Relaxed structures: W2IrPt

In W2IrPt, every Ir atom was replaced by Ru or Ag. Each began in the structure of W2IrPt, and the atoms and the lattice relaxed within its symmetry.

W2IrPt (Pmm2), relaxed in PBEsol (our DFT code):
{"group": "Pmm2", "cell": {"a": 2.749, "b": 4.448, "c": 4.861}, "sites": [["Ir", "1c", 0.5, 0, 0.6714], ["Pt", "1d", 0.5, 0.5, 0.3296], ["W", "1a", 0, 0, 0.1681], ["W", "1b", 0, 0.5, 0.8309]]}

W2RuPt (Pmm2), relaxed in PBEsol (our DFT code):
{"group": "Pmm2", "cell": {"a": 2.759, "b": 4.446, "c": 4.816}, "sites": [["Pt", "1d", 0.5, 0.5, 0.3273], ["Ru", "1c", 0.5, 0, 0.6767], ["W", "1a", 0, 0, 0.1689], ["W", "1b", 0, 0.5, 0.8271]]}

W2RuPt (Pmm2), relaxed in PBE (VASP):
{"group": "Pmm2", "cell": {"a": 2.79, "b": 4.491, "c": 4.868}, "sites": [["Pt", "1d", 0.5, 0.5, 0.327], ["Ru", "1c", 0.5, 0, 0.6774], ["W", "1a", 0, 0, 0.1686], ["W", "1b", 0, 0.5, 0.8271]]}

W2AgPt (Pmm2), relaxed in PBE (VASP):
{"group": "Pmm2", "cell": {"a": 2.757, "b": 4.57, "c": 5.069}, "sites": [["Ag", "1c", 0.5, 0, 0.6521], ["Pt", "1d", 0.5, 0.5, 0.344], ["W", "1a", 0, 0, 0.1536], ["W", "1b", 0, 0.5, 0.8502]]}

W2AgPt (Pmm2), held on the lattice of W2IrPt, relaxed in PBEsol (our DFT code):
{"group": "Pmm2", "cell": {"a": 2.749, "b": 4.448, "c": 4.861}, "sites": [["Ag", "1c", 0.5, 0, 0.656], ["Pt", "1d", 0.5, 0.5, 0.3421], ["W", "1a", 0, 0, 0.1577], ["W", "1b", 0, 0.5, 0.8442]]}

W2AgPt (Pmm2), held on the lattice of W2IrPt, relaxed in PBE (VASP):
{"group": "Pmm2", "cell": {"a": 2.778, "b": 4.492, "c": 4.913}, "sites": [["Ag", "1c", 0.5, 0, 0.6554], ["Pt", "1d", 0.5, 0.5, 0.3426], ["W", "1a", 0, 0, 0.1566], ["W", "1b", 0, 0.5, 0.8454]]}

W2AgPt (Pmm2), held on the lattice of W2IrPt, relaxed in r2SCAN (our DFT code):
{"group": "Pmm2", "cell": {"a": 2.758, "b": 4.463, "c": 4.886}, "sites": [["Ag", "1c", 0.5, 0, 0.6545], ["Pt", "1d", 0.5, 0.5, 0.3437], ["W", "1a", 0, 0, 0.156], ["W", "1b", 0, 0.5, 0.8458]]}
